Pb5Se4Te (Immm)

The starting structure is a calculated one from the Alexandria database (agm006090725).

We optimised the atoms and lattice with plane-wave r2SCAN in VASP, keeping the symmetry. We then ran the hybrid HSE06 (VASP) on the result. For comparison we relaxed it with PBEsol (VASP) and the machine-learned potential PET-OMat-S.

Computing times, on virtual CPUs of a shared Intel Xeon server
Method | k-points | One run
r2SCAN (VASP) | 7×7×7 | not given
r2SCAN (GPAW) | 7×7×7 | 30 min on 8 CPUs
PBEsol (VASP) | 7×7×7 | not given
MS1 (VASP) | 7×7×7 | not given
HSE06 (VASP) | 4×4×4 | not given
PET-OMat-S | n/a | under 1 s on 1 CPU
One run is the wall time to compute the 10-atom cell from scratch, at fixed geometry with those k-points, plus any analysis of its bands, orbitals and charges, which differs between methods.

Spin-orbit coupling is left out of the properties listed below, though the crystal holds Pb and Te.

The crystal is orthorhombic (Immm). Its primitive cell in fractional coordinates:
a, b, c = 4.415, 6.266, 11.691 Å; α, β, γ = 105.54°, 100.89°, 90°
Se 0.3998 0.8998 0.7996
Se 0.6002 0.1002 0.2004
Se 0.2033 0.7033 0.4067
Se 0.7967 0.2967 0.5933
Te 0 0.5 0
Pb 0 0 0
Pb 0.8019 0.8019 0.6037
Pb 0.1981 0.1981 0.3963
Pb 0.6069 0.6069 0.2138
Pb 0.3931 0.3931 0.7862

At 0 K, PET-OMat-S finds a vibration that is very soft or unstable.

Property | Method and value
Band gap (eV) | r2SCAN gives 0.62, HSE06 gives 0.77, PBEsol gives 0.15
Formation energy (eV/atom) | r2SCAN gives −0.635, PBEsol gives −0.496, PET-OMat-S gives −0.527
Volume per atom (Å³) | r2SCAN gives 30.56, PBEsol gives 29.41, PET-OMat-S gives 31.11
Bulk modulus (GPa) | PET-OMat-S gives 43
Harmonic-mean hole mass (m_e) | r2SCAN gives 0.13

In r2SCAN the gap is nearly direct; the valence edge is mainly Pb s, Te p and Se p; the conduction edge is mainly Pb p and Se s.